Relaxed structures: TiO2

In TiO2, one Ti atom in 8 was replaced by Na, Fe or Cu. All runs used one cell of 24 atoms, in which the atoms and the lattice relaxed.

Na substituting for Ti in TiO2 (Pbcn), 1 in 8, spin-polarized, relaxed in r2SCAN:
24
Lattice="-4.5796 -0.0654 -5.0226 4.5768 -0.0223 -5.0228 4.551 -5.6345 -0.0496" pbc="T T T"
Ti 2.1 -3.831 -8.879
Ti 0.15 -1.014 -8.714
O 3.509 -5.095 -8.319
O 3.397 -2.302 -7.927
O 1.15 -0.89 -7.222
O 1.251 -3.624 -7.14
Ti 2.387 -2.045 -6.358
Na 4.557 -4.78 -6.305
O 3.653 -0.721 -5.601
O 3.217 -3.389 -5.341
O -1.142 -0.814 -5.281
O 0.95 -4.959 -4.62
O 1.177 -2.166 -4.618
O 5.797 -2.217 -4.634
O 5.665 -5.123 -4.344
Ti 2.238 -3.789 -3.901
Ti -0.017 -1.033 -3.841
O 3.455 -4.878 -2.944
O 3.326 -1.928 -2.892
O 1.335 -3.331 -2.177
O 0.908 -0.705 -1.959
Ti 4.466 -4.658 -1.37
Ti 2.362 -1.839 -1.261
O 3.201 -3.51 -0.545

Na substituting for Ti in TiO2 (Pbcn), 1 in 8, spin-polarized, relaxed in PBEsol:
24
Lattice="-4.5363 -0.0326 -4.9758 4.5996 -0.0174 -5.0361 4.5581 -5.5981 -0.0586" pbc="T T T"
Ti 2.22 -3.747 -8.808
Ti 0.161 -0.991 -8.717
O 3.538 -5.044 -8.361
O 3.428 -2.252 -7.902
O 1.172 -0.856 -7.217
O 1.301 -3.566 -7.094
Na 4.592 -4.707 -6.324
Ti 2.392 -1.945 -6.265
O 3.635 -0.699 -5.553
O 3.239 -3.356 -5.331
O -1.082 -0.806 -5.273
O 5.827 -2.183 -4.672
O 1.012 -4.885 -4.599
O 1.236 -2.09 -4.618
O 5.67 -5.05 -4.327
Ti 2.334 -3.719 -3.822
Ti -0.027 -0.999 -3.795
O 3.515 -4.907 -2.956
O 3.366 -2.015 -2.93
O 1.372 -3.296 -2.179
O 0.997 -0.663 -1.999
Ti 4.533 -4.657 -1.336
Ti 2.301 -1.826 -1.293
O 3.195 -3.522 -0.572

Fe substituting for Ti in TiO2 (Pbcn), 1 in 8, spin-polarized, relaxed in r2SCAN:
24
Lattice="-4.5249 0 -4.8594 4.5484 0 -4.8813 4.5366 -5.5153 -0.0109" pbc="T T T"
Ti 2.289 -3.687 -8.529
Ti 0.073 -0.967 -8.494
O 3.317 -2.112 -7.717
O 3.569 -4.81 -7.633
O 1.24 -3.418 -6.927
O 1.076 -0.665 -6.904
Fe 4.551 -4.609 -6.099
Ti 2.32 -1.821 -6.039
O 3.311 -3.402 -5.273
O -1.046 -0.665 -5.272
O -1.211 -3.418 -5.248
O 3.509 -0.631 -5.242
O 5.534 -4.81 -4.565
O 1.05 -4.878 -4.474
O 1.236 -2.099 -4.479
O 5.786 -2.112 -4.481
Ti 2.277 -3.725 -3.658
Ti -0.044 -0.967 -3.682
O 3.505 -4.878 -2.842
O 3.318 -2.099 -2.837
O 1.045 -0.631 -2.074
O 1.244 -3.402 -2.044
Ti 2.234 -1.821 -1.277
Ti 4.54 -4.555 -1.229

Fe substituting for Ti in TiO2 (Pbcn), 1 in 8, spin-polarized, relaxed in PBEsol:
24
Lattice="-4.5164 0 -4.846 4.5363 0 -4.8644 4.5264 -5.4953 -0.0092" pbc="T T T"
Ti 2.281 -3.68 -8.501
Ti 0.068 -0.96 -8.47
O 3.306 -2.105 -7.695
O 3.561 -4.789 -7.605
O 1.239 -3.405 -6.901
O 1.071 -0.662 -6.881
Fe 4.539 -4.591 -6.078
Ti 2.309 -1.817 -6.026
O 3.305 -3.395 -5.261
O -1.046 -0.662 -5.257
O -1.215 -3.405 -5.237
O 3.5 -0.629 -5.225
O 5.517 -4.789 -4.552
O 1.043 -4.858 -4.457
O 1.233 -2.092 -4.464
O 5.771 -2.105 -4.462
Ti -0.043 -0.96 -3.668
Ti 2.271 -3.703 -3.646
O 3.498 -4.858 -2.835
O 3.309 -2.092 -2.828
O 1.042 -0.629 -2.067
O 1.236 -3.395 -2.031
Ti 2.232 -1.817 -1.266
Ti 4.529 -4.543 -1.223

Cu substituting for Ti in TiO2 (Pbcn), 1 in 8, spin-polarized, relaxed in r2SCAN:
24
Lattice="-4.5323 0 -4.8783 4.5342 0 -4.8801 4.5332 -5.4932 -0.0009" pbc="T T T"
Ti 2.268 -3.686 -8.539
Ti 0.034 -0.952 -8.501
O 3.533 -4.82 -7.677
O 3.293 -2.09 -7.722
O 1.222 -3.382 -6.938
O 1.064 -0.636 -6.915
Cu 4.534 -4.665 -6.1
Ti 2.34 -1.843 -6.037
O -1.22 -3.382 -5.26
O 3.308 -3.361 -5.264
O -1.062 -0.636 -5.283
O 3.499 -0.614 -5.235
O 1.045 -4.858 -4.496
O 5.536 -4.82 -4.522
O 1.229 -2.098 -4.491
O 5.776 -2.09 -4.478
Ti 2.267 -3.732 -3.66
Ti -0.032 -0.952 -3.697
O 3.49 -4.858 -2.824
O 3.306 -2.098 -2.829
O 1.226 -3.361 -2.056
O 1.036 -0.614 -2.085
Ti 2.194 -1.843 -1.283
Ti 4.533 -4.524 -1.221

Cu substituting for Ti in TiO2 (Pbcn), 1 in 8, spin-polarized, relaxed in PBEsol:
24
Lattice="-4.525 0 -4.8733 4.5227 0 -4.8711 4.5238 -5.4758 0.0011" pbc="T T T"
Ti 2.26 -3.682 -8.526
Ti 0.022 -0.946 -8.495
O 3.517 -4.808 -7.68
O 3.282 -2.08 -7.711
O 1.218 -3.368 -6.923
O 1.058 -0.634 -6.906
Cu 4.522 -4.654 -6.089
Ti 2.33 -1.844 -6.033
O -1.221 -3.368 -5.258
O 3.304 -3.347 -5.254
O -1.061 -0.634 -5.274
O 3.489 -0.611 -5.231
O 1.04 -4.842 -4.49
O 5.528 -4.808 -4.499
O 1.227 -2.093 -4.481
O 5.763 -2.08 -4.468
Ti 2.261 -3.719 -3.654
Ti -0.025 -0.946 -3.685
O 3.482 -4.842 -2.817
O 3.295 -2.093 -2.826
O 1.218 -3.347 -2.053
O 1.033 -0.611 -2.077
Ti 2.192 -1.844 -1.274
Ti 4.524 -4.512 -1.217
